Relaxed structures: TaSn2S5Se

One point defect at a time was put into a sheet of TaSn2S5Se: Sn-on-S antisite (site 3 of 3); Sn vacancy; Se vacancy. The perfect cell has 36 atoms. Its lattice was held, and the atoms relaxed.

A sheet of TaSn2S5Se, relaxed in PBEsol:
36
Lattice="12.7215 -0.0094 0 -6.2973 11.0535 0 0 0 16.0388" pbc="T T F"
S 3.163 1.865 6.537
S 9.523 1.86 6.537
S 0.058 3.671 6.537
S 6.418 3.667 6.537
S 3.201 5.502 6.518
S 9.561 5.498 6.518
S 0.014 7.392 6.537
S 6.375 7.387 6.537
S -3.091 9.198 6.537
S 3.27 9.193 6.537
S 0.052 11.029 6.518
S 6.413 11.024 6.518
Ta 2.159 3.711 7.629
Ta 8.52 3.707 7.629
Ta -0.99 9.238 7.629
Ta 5.371 9.233 7.629
Sn 5.289 1.832 8.115
Sn 11.649 1.828 8.115
Sn -1.022 5.503 8.115
Sn 5.339 5.498 8.115
Sn 2.14 7.359 8.115
Sn 8.501 7.354 8.115
Sn -4.17 11.03 8.115
Sn 2.19 11.025 8.115
S 4.033 3.681 9.362
S 10.394 3.677 9.362
S 1.206 5.326 9.362
S 7.567 5.321 9.362
S 0.884 9.208 9.362
S 7.245 9.203 9.362
S 4.418 10.848 9.362
S -1.942 10.853 9.362
Se 1.186 2.039 9.531
Se 7.547 2.035 9.531
Se -1.962 7.566 9.531
Se 4.398 7.561 9.531

A neutral Sn-on-S antisite (site 3 of 3) in a sheet of TaSn2S5Se, 36-atom cell, relaxed in PBEsol:
36
Lattice="12.7215 -0.0094 0 -6.2973 11.0535 0 0 0 16.0388" pbc="T T F"
Sn 2.79 4.796 5.847
S 6.314 -0.005 6.418
S 9.55 1.91 6.435
S 6.428 3.632 6.422
S -3.126 5.486 6.418
S -0.021 7.383 6.422
S 6.337 7.478 6.434
S -3.061 9.246 6.435
S 3.368 9.205 6.434
S 0.019 0.032 6.593
S 3.078 2.357 6.852
S 0.527 3.84 6.852
Ta 8.497 3.724 7.567
Ta -0.963 9.227 7.567
Ta 5.376 9.242 7.715
Sn 8.496 7.339 7.937
Sn 2.179 11.013 7.937
Sn 5.27 5.563 7.986
Sn 2.231 7.331 7.986
Sn 11.545 1.787 8.115
Sn 5.35 1.854 8.058
Sn -1.033 5.567 8.058
Sn -4.154 10.919 8.115
Ta 2.105 3.619 8.79
S 7.493 5.345 9.22
S 0.941 9.155 9.22
S 10.366 3.738 9.285
S -1.875 10.859 9.285
Se 7.604 2.02 9.444
Se -2.003 7.609 9.444
S 7.288 9.136 9.355
S 4.338 10.852 9.355
Se 4.419 7.598 9.535
S 4.255 3.688 9.691
S 1.102 5.521 9.691
Se 1.03 1.772 9.912

A neutral Sn vacancy in a sheet of TaSn2S5Se, 36-atom cell, relaxed in PBEsol:
35
Lattice="12.7215 -0.0094 0 -6.2973 11.0535 0 0 0 16.0388" pbc="T T F"
S 12.382 0.093 6.308
S 3.321 8.85 6.34
S 6.592 7.535 6.387
S 2.688 1.671 6.52
S 9.407 1.939 6.508
S 6.487 4.049 6.465
S 3.223 5.343 6.456
S -2.945 9.285 6.494
S 0.475 10.735 6.546
S 0.054 3.699 6.596
S -3.135 5.524 6.581
S 0.005 7.378 6.608
Ta 5.348 9.248 7.364
Ta 8.426 3.625 7.68
Ta 2.312 3.664 7.71
Ta -1.025 9.38 7.72
Sn -1.062 1.878 8.031
Sn 8.506 7.329 8.042
Sn 2.11 7.369 8.043
Sn -1.014 5.501 8.057
Sn 5.325 5.235 8.297
Sn 2.388 0.118 8.404
Sn 8.217 0.124 8.493
S 7.284 9.331 9.168
S 4.299 10.832 9.178
S 1.201 5.385 9.339
S 3.99 3.528 9.413
S 10.48 3.684 9.356
Se 4.461 7.482 9.353
S 7.569 5.431 9.457
Se -2.012 7.505 9.515
S 0.958 9.104 9.518
S -1.769 10.852 9.478
Se 7.466 2.236 9.64
Se 1.056 2.008 9.652

A neutral Se vacancy in a sheet of TaSn2S5Se, 36-atom cell, relaxed in PBEsol:
35
Lattice="12.7215 -0.0094 0 -6.2973 11.0535 0 0 0 16.0388" pbc="T T F"
S 3.298 5.67 6.228
S 3.193 2.001 6.462
S 0.161 3.765 6.462
S 6.329 10.88 6.451
S 9.476 1.843 6.58
S 6.48 3.705 6.574
S 9.544 5.49 6.575
S 6.395 7.364 6.578
S 0.017 7.464 6.574
S -3.083 9.148 6.58
S 3.24 9.2 6.578
S 0.054 11.01 6.575
Ta 2.306 3.965 7.351
Ta 5.373 9.237 7.748
Ta 8.608 3.69 7.792
Ta -1.048 9.307 7.792
Sn 11.583 1.789 8.029
Sn 5.382 5.5 8.035
Sn 2.12 7.398 8.035
Sn -4.171 10.953 8.029
Sn 5.304 1.869 8.053
Sn -0.997 5.535 8.053
Sn 8.466 7.304 8.205
Sn 2.164 10.97 8.205
S 3.916 3.701 9.236
S 1.281 5.234 9.236
S 10.415 3.749 9.416
S 7.478 5.285 9.447
S 0.898 9.113 9.447
S 7.172 9.154 9.43
S 4.412 10.76 9.43
S -1.89 10.906 9.416
Se 4.303 7.397 9.5
Se 7.521 2.008 9.59
Se -1.973 7.531 9.59
